Relaxed structures: Sc3Pd2In3

In Sc3Pd2In3, one In atom in 9 was replaced by Al, Zn or Pb. All runs used one cell of 24 atoms, in which the atoms and the lattice relaxed.

Sc3Pd2In3 (P-62m), relaxed in r2SCAN:
{"group": "P-62m", "cell": {"a": 7.448, "c": 3.379}, "sites": [["In", "3g", 0, 0.2363, 0.5], ["Pd", "2d", "1/3", "2/3", 0.5], ["Sc", "3f", 0, 0.5823, 0]]}

Sc3Pd2In3 (started in P-62m), relaxed in PBEsol:
{"group": "P31m", "cell": {"a": 7.394, "c": 3.336}, "sites": [["In", "3c", 0, 0.2362, 0.5001], ["Pd", "2b", "1/3", "2/3", 0.4999], ["Sc", "3c", 0, 0.583, 0]]}

Sc3Pd2In3 (P-62m), relaxed in HSE06:
{"group": "P-62m", "cell": {"a": 7.454, "c": 3.386}, "sites": [["In", "3f", 0, 0.2368, 0], ["Pd", "2c", "1/3", "2/3", 0], ["Sc", "3g", 0, 0.5824, 0.5]]}

Al substituting for In in Sc3Pd2In3 (P-62m), 1 in 9, relaxed in r2SCAN:
24
Lattice="3.7054 6.4243 -3.3749 3.7054 -6.4243 -3.3749 -7.411 0 -3.3749" pbc="T T T"
In -1.736 0 -8.465
In 0.887 -1.52 -8.423
In 0.887 1.52 -8.423
Sc -1.54 -2.698 -6.754
Sc 3.137 0 -6.753
Sc -1.54 2.698 -6.754
Pd 0.037 -4.323 -5.057
Pd -3.716 -2.144 -5.088
In 0.878 -1.523 -5.071
In 0.878 1.523 -5.071
Pd -3.716 2.144 -5.088
Pd 0.037 4.323 -5.057
Pd 3.702 -2.147 -5.045
In -1.746 0 -5.026
Pd 3.702 2.147 -5.045
Sc 2.147 -3.776 -3.381
Sc -1.555 -2.648 -3.365
Sc -4.291 0 -3.372
Sc 3.091 0 -3.374
Sc -1.555 2.648 -3.365
Sc 2.147 3.776 -3.381
In 0.832 -1.493 -1.691
Al -1.8 0 -1.695
In 0.832 1.493 -1.691

Al substituting for In in Sc3Pd2In3 (P-62m), 1 in 9, relaxed in PBEsol:
24
Lattice="3.6788 6.38 -3.334 3.6788 -6.38 -3.334 -7.3577 0 -3.3341" pbc="T T T"
In -1.725 0 -8.36
In 0.88 -1.509 -8.322
In 0.88 1.509 -8.322
Sc -1.526 -2.676 -6.672
Sc 3.106 0 -6.67
Sc -1.526 2.676 -6.672
Pd 0.036 -4.291 -4.996
Pd -3.688 -2.129 -5.024
Pd 3.676 -2.132 -4.984
In 0.871 -1.512 -5.009
In -1.734 0 -4.968
In 0.871 1.512 -5.009
Pd -3.688 2.129 -5.024
Pd 3.676 2.132 -4.984
Pd 0.036 4.291 -4.996
Sc 2.135 -3.751 -3.339
Sc -1.539 -2.63 -3.326
Sc -4.268 0 -3.333
Sc 3.063 0 -3.333
Sc -1.539 2.63 -3.326
Sc 2.135 3.751 -3.339
In 0.827 -1.483 -1.671
Al -1.787 0 -1.675
In 0.827 1.483 -1.671

Al substituting for In in Sc3Pd2In3 (P-62m), 1 in 9, relaxed in HSE06:
24
Lattice="3.7108 6.4292 -3.3811 3.7108 -6.4292 -3.3811 -7.4218 0 -3.3813" pbc="T T T"
In -1.741 0 -8.478
In 0.89 -1.525 -8.438
In 0.89 1.525 -8.438
Sc -1.54 -2.701 -6.767
Sc 3.146 0 -6.767
Sc -1.54 2.701 -6.767
Pd 0.032 -4.321 -5.062
Pd -3.722 -2.146 -5.102
Pd 3.707 -2.15 -5.054
In 0.882 -1.526 -5.082
In 0.882 1.526 -5.082
Pd -3.722 2.146 -5.102
Pd 3.707 2.15 -5.054
Pd 0.032 4.321 -5.062
In -1.752 0 -5.037
Sc 2.149 -3.783 -3.388
Sc -1.562 -2.645 -3.37
Sc -4.292 0 -3.376
Sc 3.094 0 -3.381
Sc -1.562 2.645 -3.37
Sc 2.149 3.783 -3.388
In 0.839 -1.497 -1.694
Al -1.807 0 -1.699
In 0.839 1.497 -1.694

Zn substituting for In in Sc3Pd2In3 (P-62m), 1 in 9, relaxed in r2SCAN:
24
Lattice="3.7002 6.4137 -3.3803 3.7002 -6.4137 -3.3803 -7.4009 0 -3.3809" pbc="T T T"
In 0.886 -1.517 -8.434
In -1.735 0 -8.402
In 0.886 1.517 -8.434
Sc -1.54 -2.712 -6.766
Sc 3.148 0 -6.776
Sc -1.54 2.712 -6.766
Pd 0.034 -4.303 -5.056
Pd -3.711 -2.132 -5.087
Pd 3.699 -2.146 -5.07
In 0.879 -1.518 -5.092
In -1.74 0 -5.128
In 0.879 1.518 -5.092
Pd -3.711 2.132 -5.087
Pd 3.699 2.146 -5.07
Pd 0.034 4.303 -5.056
Sc 2.149 -3.76 -3.383
Sc -1.552 -2.626 -3.372
Sc -4.263 0 -3.363
Sc 3.065 0 -3.383
Sc -1.552 2.626 -3.372
Sc 2.149 3.76 -3.383
In 0.82 -1.477 -1.684
Zn -1.807 0 -1.684
In 0.82 1.477 -1.684

Zn substituting for In in Sc3Pd2In3 (P-62m), 1 in 9, relaxed in PBEsol:
24
Lattice="3.6736 6.3654 -3.3407 3.6736 -6.3654 -3.3407 -7.3475 0 -3.3411" pbc="T T T"
In 0.88 -1.505 -8.336
In -1.723 0 -8.315
In 0.88 1.505 -8.336
Sc -1.525 -2.685 -6.687
Sc 3.119 0 -6.695
Sc -1.525 2.685 -6.687
In -1.727 0 -5.059
Pd 0.03 -4.268 -4.996
Pd -3.684 -2.117 -5.03
Pd 3.672 -2.132 -5.01
In 0.873 -1.506 -5.03
In 0.873 1.506 -5.03
Pd -3.684 2.117 -5.03
Pd 3.672 2.132 -5.01
Pd 0.03 4.268 -4.996
Sc 2.135 -3.737 -3.343
Sc -1.54 -2.603 -3.333
Sc -4.237 0 -3.325
Sc 3.044 0 -3.344
Sc -1.54 2.603 -3.333
Sc 2.135 3.737 -3.343
In 0.816 -1.466 -1.666
Zn -1.797 0 -1.661
In 0.816 1.466 -1.666

Zn substituting for In in Sc3Pd2In3 (P-62m), 1 in 9, relaxed in HSE06:
24
Lattice="3.7043 6.4299 -3.3876 3.7043 -6.4299 -3.3876 -7.4095 0 -3.3887" pbc="T T T"
In 0.884 -1.524 -8.457
In 0.884 1.524 -8.457
In -1.739 0 -8.407
Sc -1.545 -2.719 -6.781
Sc 3.139 0 -6.793
Sc -1.545 2.719 -6.781
In -1.746 0 -5.16
Pd 0.034 -4.312 -5.068
Pd -3.712 -2.135 -5.089
Pd 3.704 -2.147 -5.09
In 0.877 -1.522 -5.102
In 0.877 1.522 -5.102
Pd -3.712 2.135 -5.089
Pd 3.704 2.147 -5.09
Pd 0.034 4.312 -5.068
Sc 2.156 -3.753 -3.39
Sc -1.552 -2.645 -3.381
Sc -4.279 0 -3.369
Sc 3.067 0 -3.39
Sc -1.552 2.645 -3.381
Sc 2.156 3.753 -3.39
In 0.828 -1.487 -1.685
Zn -1.804 0 -1.682
In 0.828 1.487 -1.685

Pb substituting for In in Sc3Pd2In3 (P-62m), 1 in 9, relaxed in r2SCAN:
24
Lattice="3.7495 6.4528 -3.3721 3.7495 -6.4528 -3.3721 -7.4998 0 -3.373" pbc="T T T"
In 0.881 -1.518 -8.438
In -1.789 0 -8.392
In 0.881 1.518 -8.438
Sc -1.562 -2.694 -6.745
Sc 3.107 0 -6.732
Sc -1.562 2.694 -6.745
Pd -0.036 -4.276 -5.056
Pd -3.733 -2.155 -5.062
Pd 3.748 -2.159 -5.059
In -1.774 0 -5.095
Pd -3.733 2.155 -5.062
Pd 3.748 2.159 -5.059
Pd -0.036 4.276 -5.056
In 0.889 -1.531 -5.043
In 0.889 1.531 -5.043
Sc 2.186 -3.771 -3.369
Sc -1.565 -2.703 -3.375
Sc -4.391 0 -3.387
Sc 3.125 0 -3.369
Sc -1.565 2.703 -3.375
Sc 2.186 3.771 -3.369
In 0.937 -1.544 -1.693
Pb -1.778 0 -1.691
In 0.937 1.544 -1.693

Pb substituting for In in Sc3Pd2In3 (P-62m), 1 in 9, relaxed in PBEsol:
24
Lattice="3.7216 6.4084 -3.3313 3.7216 -6.4084 -3.3313 -7.444 0 -3.3322" pbc="T T T"
In 0.875 -1.509 -8.336
In -1.776 0 -8.295
In 0.875 1.509 -8.336
Sc -1.548 -2.67 -6.664
Sc 3.079 0 -6.651
Sc -1.548 2.67 -6.664
Pd -0.033 -4.249 -4.994
Pd -3.707 -2.14 -5.001
Pd 3.719 -2.143 -4.998
In 0.881 -1.519 -4.982
In -1.762 0 -5.029
In 0.881 1.519 -4.982
Pd -3.707 2.14 -5.001
Pd 3.719 2.143 -4.998
Pd -0.033 4.249 -4.994
Sc 2.174 -3.747 -3.329
Sc -1.552 -2.679 -3.333
Sc -4.363 0 -3.346
Sc 3.098 0 -3.329
Sc -1.552 2.679 -3.333
Sc 2.174 3.747 -3.329
In 0.929 -1.535 -1.672
Pb -1.761 0 -1.672
In 0.929 1.535 -1.672

Pb substituting for In in Sc3Pd2In3 (P-62m), 1 in 9, relaxed in HSE06:
24
Lattice="3.7547 6.4587 -3.3755 3.7547 -6.4587 -3.3755 -7.5099 0 -3.3761" pbc="T T T"
In 0.885 -1.52 -8.448
In -1.795 0 -8.404
In 0.885 1.52 -8.448
Sc -1.562 -2.698 -6.753
Sc -1.562 2.698 -6.753
Sc 3.11 0 -6.738
Pd -0.034 -4.284 -5.063
Pd -3.737 -2.158 -5.069
Pd 3.753 -2.161 -5.061
In -1.776 0 -5.094
Pd -3.737 2.158 -5.069
Pd 3.753 2.161 -5.061
Pd -0.034 4.284 -5.063
In 0.891 -1.535 -5.047
In 0.891 1.535 -5.047
Sc 2.187 -3.775 -3.372
Sc -1.565 -2.706 -3.378
Sc -4.399 0 -3.392
Sc 3.128 0 -3.371
Sc -1.565 2.706 -3.378
Sc 2.187 3.775 -3.372
In 0.937 -1.546 -1.696
Pb -1.783 0 -1.691
In 0.937 1.546 -1.696
